Relaxed structures: SbGaSe2Te

In SbGaSe2Te, every Sb atom was replaced by Al, As or Bi. Each began in the structure of SbGaSe2Te, and the atoms and the lattice relaxed within its symmetry.

AlGaSe2Te (R3m), held on the lattice of SbGaSe2Te, relaxed in PBE+D3(BJ):
{"group": "R3m", "cell": {"a": 3.934, "c": 28.164}, "sites": [["Al", "3a", 0, 0, 0.6033], ["Ga", "3a", 0, 0, 0.3926], ["Se", "3a", 0, 0, 0.7671], ["Se", "3a", 0, 0, 0.9919], ["Te", "3a", 0, 0, 0.216]]}
